Computed properties of ZrTiC2 (P-6m2)

The starting structure is that of ZrN (P-3m1), with N replaced by C and half of the Zr replaced by Ti in one ordered arrangement.

Method
The geometry is from PBE (VASP, 520 eV cutoff) under symmetry constraints. Values from the machine-learned potential PET-OMAD-S and LDA (Quantum ESPRESSO) follow a separate relaxation.

Computing times, on virtual CPUs of a shared server
Method | k-points | One run
PBE (VASP) | 12×12×7 | not given
LDA (Quantum ESPRESSO) | 12×12×7 | 55 s on 1 CPU
r2SCAN (GPAW) | 12×12×7 | not given
PET-OMAD-S | n/a | under 1 s on 1 CPU
One run is the wall time to compute the 4-atom cell from scratch, at fixed geometry with those k-points, plus any analysis of its bands, orbitals and charges, which differs between methods.

A machine-learned potential finds that this structure, once disturbed, distorts and gains at least 30 meV per atom. The density of states is a broadened average over interpolated bands, and can be 20% or more from the value at the Fermi level itself. The formation energy's elemental references include diamond-cubic C.

Structure
{"space_group": "P-6m2 (No. 187)", "abc_angstrom": [3.329, 3.329, 4.796], "angles": [90, 90, 120], "sites": [["C", "2g", 0, 0, 0.1979], ["Ti", "1c", 0.3333, 0.6667, 0], ["Zr", "1f", 0.6667, 0.3333, 0.5]]}

Properties
Property | PBE | PET-OMAD-S | LDA
Formation energy (eV/atom) | −0.747 | −0.772 | n/a
Volume per atom (Å³) | 11.50 | 11.26 | 10.99
Bulk modulus (GPa) | n/a | 219 | n/a
Density of states at E_F (states/eV per atom) | 0.14 | n/a | 0.14

It has no band gap in PBE, and the states at the Fermi level are mainly Ti d and Zr d.

Stability
At 0 K, PET-OMAD-S finds no imaginary vibration in a supercell of 32 atoms.